Relaxed structures: Ta2Nb4CN5

In Ta2Nb4CN5, one Ta atom in 8 (next to 6 N) was replaced by Sb, Hf or W. All runs used one cell of 48 atoms, in which the atoms and the lattice relaxed.

Ta2Nb4CN5 (Pmm2), relaxed in r2SCAN:
{"group": "Pmm2", "cell": {"a": 2.872, "b": 2.968, "c": 15.39}, "sites": [["C", "1b", 0, 0.5, 0.2779], ["N", "1a", 0, 0, 0.1095], ["N", "1a", 0, 0, 0.4471], ["N", "1a", 0, 0, 0.7757], ["N", "1b", 0, 0.5, 0.6136], ["N", "1b", 0, 0.5, 0.9431], ["Nb", "1c", 0.5, 0, 0.5568], ["Nb", "1c", 0.5, 0, 0.8883], ["Nb", "1d", 0.5, 0.5, 0.054], ["Nb", "1d", 0.5, 0.5, 0.39], ["Ta", "1c", 0.5, 0, 0.2222], ["Ta", "1d", 0.5, 0.5, 0.7219]]}

Ta2Nb4CN5 (Pmm2), relaxed in PBEsol:
{"group": "Pmm2", "cell": {"a": 2.856, "b": 2.951, "c": 15.292}, "sites": [["C", "1a", 0, 0, 0.2782], ["N", "1a", 0, 0, 0.6132], ["N", "1a", 0, 0, 0.9431], ["N", "1b", 0, 0.5, 0.1093], ["N", "1b", 0, 0.5, 0.4469], ["N", "1b", 0, 0.5, 0.776], ["Nb", "1c", 0.5, 0, 0.0541], ["Nb", "1c", 0.5, 0, 0.39], ["Nb", "1d", 0.5, 0.5, 0.5566], ["Nb", "1d", 0.5, 0.5, 0.8884], ["Ta", "1c", 0.5, 0, 0.722], ["Ta", "1d", 0.5, 0.5, 0.2222]]}

Sb substituting for Ta (next to 6 N) in Ta2Nb4CN5 (Pmm2), 1 in 8, relaxed in r2SCAN:
{"group": "Fmm2", "cell": {"a": 5.943, "b": 11.558, "c": 30.858}, "sites": [["C", "8c", 0, 0.1248, 0.5139], ["C", "8c", 0, 0.125, 0.0138], ["N", "8c", 0, 0.1234, 0.6817], ["N", "8c", 0, 0.1235, 0.847], ["N", "8c", 0, 0.1239, 0.347], ["N", "8c", 0, 0.1355, 0.1784], ["N", "16e", 0.2364, 0.1346, 0.7648], ["N", "16e", 0.2494, 0.1243, 0.5984], ["N", "16e", 0.2499, 0.1248, 0.4299], ["Nb", "4a", 0, 0, 0.0698], ["Nb", "4a", 0, 0, 0.4021], ["Nb", "4a", 0, 0, 0.5702], ["Nb", "4a", 0, 0, 0.9017], ["Nb", "8b", 0.25, 0.25, 0.1524], ["Nb", "8b", 0.25, 0.25, 0.3197], ["Nb", "8c", 0, 0.25, 0.5695], ["Nb", "8c", 0, 0.25, 0.4023], ["Nb", "8d", 0.2495, 0, 0.1532], ["Nb", "8d", 0.2495, 0, 0.3191], ["Sb", "4a", 0, 0, 0.235], ["Ta", "4a", 0, 0, 0.736], ["Ta", "8b", 0.25, 0.25, 0.486], ["Ta", "8c", 0, 0.2497, 0.7364], ["Ta", "8d", 0.2499, 0, 0.486]]}

Sb substituting for Ta (next to 6 N) in Ta2Nb4CN5 (Pmm2), 1 in 8, relaxed in PBEsol:
{"group": "Fmm2", "cell": {"a": 5.91, "b": 11.49, "c": 30.671}, "sites": [["C", "8c", 0, 0.1249, 0.514], ["C", "8c", 0, 0.125, 0.014], ["N", "8c", 0, 0.1237, 0.8471], ["N", "8c", 0, 0.1237, 0.6815], ["N", "8c", 0, 0.1241, 0.3471], ["N", "8c", 0, 0.1354, 0.178], ["N", "16e", 0.2359, 0.1346, 0.7651], ["N", "16e", 0.2494, 0.1243, 0.5981], ["N", "16e", 0.25, 0.1249, 0.4299], ["Nb", "4a", 0, 0, 0.0698], ["Nb", "4a", 0, 0, 0.4021], ["Nb", "4a", 0, 0, 0.5702], ["Nb", "4a", 0, 0, 0.9018], ["Nb", "8b", 0.25, 0.25, 0.1522], ["Nb", "8b", 0.25, 0.25, 0.3199], ["Nb", "8c", 0, 0.25, 0.5695], ["Nb", "8c", 0, 0.25, 0.4024], ["Nb", "8d", 0.2494, 0, 0.3192], ["Nb", "8d", 0.2494, 0, 0.1531], ["Sb", "4a", 0, 0, 0.235], ["Ta", "4a", 0, 0, 0.7361], ["Ta", "8b", 0.25, 0.25, 0.486], ["Ta", "8c", 0, 0.25, 0.7364], ["Ta", "8d", 0.2499, 0, 0.486]]}

Hf substituting for Ta (next to 6 N) in Ta2Nb4CN5 (Pmm2), 1 in 8, relaxed in r2SCAN:
{"group": "Fmm2", "cell": {"a": 5.947, "b": 11.49, "c": 30.837}, "sites": [["C", "8c", 0, 0.125, 0.4862], ["C", "8c", 0, 0.125, 0.9862], ["Hf", "4a", 0, 0, 0.7639], ["N", "8c", 0, 0.1247, 0.3183], ["N", "8c", 0, 0.1249, 0.6532], ["N", "8c", 0, 0.1252, 0.153], ["N", "8c", 0, 0.1275, 0.819], ["N", "16e", 0.2476, 0.1272, 0.2366], ["N", "16e", 0.2498, 0.1251, 0.4018], ["N", "16e", 0.25, 0.125, 0.5702], ["Nb", "4a", 0, 0, 0.0979], ["Nb", "4a", 0, 0, 0.4302], ["Nb", "4a", 0, 0, 0.5979], ["Nb", "4a", 0, 0, 0.9303], ["Nb", "8b", 0.25, 0.25, 0.1808], ["Nb", "8b", 0.25, 0.25, 0.3468], ["Nb", "8c", 0, 0.2499, 0.5979], ["Nb", "8c", 0, 0.25, 0.4302], ["Nb", "8d", 0.2488, 0, 0.1803], ["Nb", "8d", 0.2489, 0, 0.347], ["Ta", "4a", 0, 0, 0.2639], ["Ta", "8b", 0.25, 0.25, 0.014], ["Ta", "8c", 0, 0.2496, 0.2638], ["Ta", "8d", 0.25, 0, 0.014]]}

Hf substituting for Ta (next to 6 N) in Ta2Nb4CN5 (Pmm2), 1 in 8, relaxed in PBEsol:
{"group": "Fmm2", "cell": {"a": 5.913, "b": 11.425, "c": 30.636}, "sites": [["C", "8c", 0, 0.125, 0.4861], ["C", "8c", 0, 0.125, 0.9861], ["Hf", "4a", 0, 0, 0.7639], ["N", "8c", 0, 0.1247, 0.3185], ["N", "8c", 0, 0.1249, 0.6532], ["N", "8c", 0, 0.1252, 0.153], ["N", "8c", 0, 0.1274, 0.8192], ["N", "16e", 0.2474, 0.1271, 0.2364], ["N", "16e", 0.2498, 0.1251, 0.4019], ["N", "16e", 0.25, 0.125, 0.0703], ["Nb", "4a", 0, 0, 0.0979], ["Nb", "4a", 0, 0, 0.4302], ["Nb", "4a", 0, 0, 0.5979], ["Nb", "4a", 0, 0, 0.9302], ["Nb", "8b", 0.25, 0.25, 0.1807], ["Nb", "8b", 0.25, 0.25, 0.3469], ["Nb", "8c", 0, 0.2499, 0.5979], ["Nb", "8c", 0, 0.25, 0.4302], ["Nb", "8d", 0.2488, 0, 0.1803], ["Nb", "8d", 0.2492, 0, 0.3471], ["Ta", "4a", 0, 0, 0.2639], ["Ta", "8b", 0.25, 0.25, 0.014], ["Ta", "8c", 0, 0.2497, 0.2637], ["Ta", "8d", 0.25, 0, 0.014]]}

W substituting for Ta (next to 6 N) in Ta2Nb4CN5 (Pmm2), 1 in 8, relaxed in r2SCAN:
{"group": "Fmm2", "cell": {"a": 5.926, "b": 11.485, "c": 30.747}, "sites": [["C", "8c", 0, 0.125, 0.0142], ["C", "8c", 0, 0.125, 0.5142], ["N", "8c", 0, 0.1232, 0.1822], ["N", "8c", 0, 0.1246, 0.8461], ["N", "8c", 0, 0.1249, 0.3462], ["N", "8c", 0, 0.125, 0.682], ["N", "16e", 0.2495, 0.1236, 0.2625], ["N", "16e", 0.25, 0.1249, 0.4297], ["N", "16e", 0.25, 0.1248, 0.099], ["Nb", "4a", 0, 0, 0.0702], ["Nb", "4a", 0, 0, 0.4019], ["Nb", "4a", 0, 0, 0.5701], ["Nb", "4a", 0, 0, 0.9019], ["Nb", "8b", 0.25, 0.25, 0.1535], ["Nb", "8b", 0.25, 0.25, 0.319], ["Nb", "8c", 0, 0.25, 0.9019], ["Nb", "8c", 0, 0.25, 0.0701], ["Nb", "8d", 0.2492, 0, 0.1536], ["Nb", "8d", 0.25, 0, 0.8187], ["Ta", "4a", 0, 0, 0.736], ["Ta", "8b", 0.25, 0.25, 0.4861], ["Ta", "8c", 0, 0.2496, 0.2357], ["Ta", "8d", 0.25, 0, 0.9861], ["W", "4a", 0, 0, 0.2358]]}

W substituting for Ta (next to 6 N) in Ta2Nb4CN5 (Pmm2), 1 in 8, relaxed in PBEsol:
{"group": "Fmm2", "cell": {"a": 5.893, "b": 11.421, "c": 30.549}, "sites": [["C", "8c", 0, 0.125, 0.9857], ["C", "8c", 0, 0.125, 0.4857], ["N", "8c", 0, 0.1233, 0.818], ["N", "8c", 0, 0.1246, 0.1539], ["N", "8c", 0, 0.1249, 0.6538], ["N", "8c", 0, 0.125, 0.3182], ["N", "16e", 0.2492, 0.1236, 0.7374], ["N", "16e", 0.2499, 0.125, 0.5703], ["N", "16e", 0.25, 0.1248, 0.9011], ["Nb", "4a", 0, 0, 0.0981], ["Nb", "4a", 0, 0, 0.4298], ["Nb", "4a", 0, 0, 0.5982], ["Nb", "4a", 0, 0, 0.9297], ["Nb", "8b", 0.25, 0.25, 0.181], ["Nb", "8b", 0.25, 0.25, 0.3466], ["Nb", "8c", 0, 0.2499, 0.0981], ["Nb", "8c", 0, 0.25, 0.9298], ["Nb", "8d", 0.2493, 0, 0.8464], ["Nb", "8d", 0.2499, 0, 0.6813], ["Ta", "4a", 0, 0, 0.264], ["Ta", "8b", 0.25, 0.25, 0.0139], ["Ta", "8c", 0, 0.2497, 0.7643], ["Ta", "8d", 0.25, 0, 0.0139], ["W", "4a", 0, 0, 0.7642]]}
